Relaxed structures: As5P

In As5P, one P atom in 6 was replaced by Se or Te. All runs used one cell of 36 atoms, in which the atoms and the lattice relaxed.

As5P (Aem2), relaxed in rev-vdW-DF2 (VASP):
{"group": "Aem2", "cell": {"a": 13.19, "b": 3.686, "c": 10.957}, "sites": [["As", "4c", 0.065, 0.25, 0.63], ["As", "4c", 0.1032, 0.25, 0.8545], ["As", "4c", 0.2319, 0.25, 0.3615], ["As", "4c", 0.2843, 0.25, 0.1391], ["As", "4c", 0.4352, 0.25, 0.8645], ["P", "4c", 0.404, 0.25, 0.6503]]}

Se substituting for P in As5P (Aem2), 1 in 6, relaxed in rev-vdW-DF2 (VASP):
36
Lattice="-0.0023 5.5752 5.4997 0.0023 5.5752 -5.4997 -12.9758 0 0.0064" pbc="T T T"
As -5.683 6.504 -4.106
As -7.355 4.631 -4.014
As -3.034 4.647 -3.965
As -9.96 6.504 -3.967
As -11.653 4.644 -3.907
As -1.335 6.504 -3.944
P -7.74 4.655 -1.653
P -7.74 8.353 -1.653
P -5.228 2.757 -1.607
As -9.305 2.788 -1.506
As -0.877 2.8 -1.482
As -3.564 4.515 -1.48
As -9.321 6.504 -1.518
Se -5.185 6.504 -1.54
As -0.86 6.504 -1.471
As -3.564 8.493 -1.48
As -12.135 4.646 -1.434
As -12.135 8.363 -1.434
As -7.357 2.803 1.486
As -3.036 2.787 1.534
As -5.629 4.649 1.527
As -1.334 4.647 1.53
As -9.968 4.65 1.542
As -7.334 6.504 1.515
As -3.035 6.504 1.496
As -9.968 8.358 1.542
As -5.629 8.36 1.527
As -1.334 8.362 1.53
As -11.655 2.789 1.592
As -11.666 6.504 1.618
P -5.23 4.677 3.893
P -7.726 6.504 3.875
As -9.308 4.646 3.994
As -0.88 4.634 4.018
As -3.639 6.504 3.974
As -12.16 6.504 4.083

Te substituting for P in As5P (Aem2), 1 in 6, relaxed in rev-vdW-DF2 (VASP):
36
Lattice="-0.026 5.599 5.5294 0.026 5.599 -5.5294 -13.0007 0 0.0636" pbc="T T T"
As -5.701 6.532 -4.122
As -7.366 4.642 -4.022
As -9.975 6.532 -3.96
As -11.667 4.667 -3.9
As -3.033 4.653 -3.944
As -1.349 6.532 -3.95
P -7.777 4.668 -1.667
P -7.777 8.396 -1.667
P -5.206 2.75 -1.558
As -9.346 2.797 -1.501
As -0.819 2.796 -1.497
As -3.495 4.456 -1.452
As -9.342 6.532 -1.509
As -0.839 6.532 -1.487
As -3.495 8.608 -1.452
As -12.132 4.671 -1.422
Te -5.25 6.532 -1.371
As -12.132 8.393 -1.422
As -7.392 2.823 1.507
As -1.345 4.67 1.548
As -3.043 6.532 1.545
As -1.345 8.395 1.548
As -11.693 2.799 1.629
As -3.059 2.812 1.586
As -10.005 4.668 1.568
As -5.664 4.671 1.607
As -11.7 6.532 1.634
As -7.368 6.532 1.595
As -10.005 8.396 1.568
As -5.664 8.394 1.607
P -7.794 6.532 3.943
As -9.372 4.669 4.029
P -5.232 4.715 3.971
As -0.845 4.669 4.032
As -3.65 6.532 4.025
As -12.137 6.532 4.104
